Crystal record: CaSn2ZnO4 (P4mm)

This crystal was derived from MgSn2ZnO4 (P4mm; itself made from SnO by substitution) by replacing Mg by Ca.

How was it computed?
We optimised the atoms and lattice with plane-wave PBE+D3(BJ) in VASP, keeping the symmetry.

Computing times, on virtual CPUs of a shared server
Method | k-points | One run
PBE+D3(BJ) (VASP) | 9×9×5 | 5.9 min on 1 CPU
One run is the wall time to compute the 8-atom cell from scratch, at fixed geometry with those k-points, plus any analysis of its bands, orbitals and charges, which differs between methods.

A machine-learned potential finds that this structure, once disturbed, distorts and gains at least 45 meV per atom.

What does the calculation predict?
Property | PBE+D3(BJ)
Band gap (eV) | 1.56
Formation energy (eV/atom) | −1.666
Volume per atom (Å³) | 15.06

In PBE+D3(BJ) the gap is indirect; the valence edge is mainly O p and Sn s; the conduction edge is mainly Sn p and Zn s.

Where are the atoms?
data_CaSn2ZnO4
_symmetry_space_group_name_H-M 'P4mm'
_symmetry_Int_Tables_number 99
_cell_length_a 3.968
_cell_length_b 3.968
_cell_length_c 7.652
_cell_angle_alpha 90
_cell_angle_beta 90
_cell_angle_gamma 90
loop_
_atom_site_label
_atom_site_fract_x
_atom_site_fract_y
_atom_site_fract_z
O1 0 0.5 0.9381
O2 0 0.5 0.5208
Ca1 0 0 0.6638
Zn1 0.5 0.5 0.9129
Sn1 0 0 0.1094
Sn2 0.5 0.5 0.396

Ca has 4 O at 2.27 Å; Zn has 4 O at 1.99 Å; Sn has 4 O at 2.20 to 2.38 Å.